Relaxed structures: Ag5Cu2

In Ag5Cu2, a fraction x of the Cu atoms was replaced by Au. Every composition used one cell of 14 atoms with 4 of these sites, and the atoms and the lattice relaxed.

Ag5Cu2 (C2/m), relaxed in PBEsol (VASP) (doubtful: the k-mesh, or the interpolation on it, may be too coarse):
{"group": "C2/m", "cell": {"a": 4.851, "b": 2.813, "c": 15.739, "beta": 96.01}, "sites": [["Ag", "2a", 0, 0, 0], ["Ag", "4i", 0.0655, 0.5, 0.6956], ["Ag", "4i", 0.2171, 0.5, 0.1521], ["Cu", "4i", 0.1469, 0, 0.4405]]}

Ag5Cu2 (C2/m), relaxed in r2SCAN (VASP) (doubtful: the k-mesh, or the interpolation on it, may be too coarse):
{"group": "C2/m", "cell": {"a": 4.915, "b": 2.844, "c": 15.884, "beta": 95.91}, "sites": [["Ag", "2a", 0, 0, 0], ["Ag", "4i", 0.0646, 0.5, 0.6941], ["Ag", "4i", 0.2175, 0.5, 0.1529], ["Cu", "4i", 0.1475, 0, 0.4415]]}

Ag5CuAu (P2/m), relaxed in r2SCAN (VASP) (doubtful: the k-mesh, or the interpolation on it, may be too coarse):
{"group": "P2/m", "cell": {"a": 4.959, "b": 2.856, "c": 16.446, "beta": 96.36}, "sites": [["Ag", "1a", 0, 0, 0], ["Ag", "1e", 0.5, 0.5, 0], ["Ag", "2m", 0.2781, 0, 0.8528], ["Ag", "2m", 0.4469, 0, 0.2947], ["Ag", "2n", 0.0595, 0.5, 0.7063], ["Ag", "2n", 0.2221, 0.5, 0.1474], ["Au", "2m", 0.1712, 0, 0.4369], ["Cu", "2n", 0.3501, 0.5, 0.5688]]}

Ag5Au2 (C2/m), relaxed in r2SCAN (VASP) (doubtful: the k-mesh, or the interpolation on it, may be too coarse):
{"group": "C2/m", "cell": {"a": 5.047, "b": 2.88, "c": 16.804, "beta": 95.41}, "sites": [["Ag", "2a", 0, 0, 0], ["Ag", "4i", 0.0723, 0.5, 0.7161], ["Ag", "4i", 0.2141, 0.5, 0.1424], ["Au", "4i", 0.1418, 0, 0.4264]]}
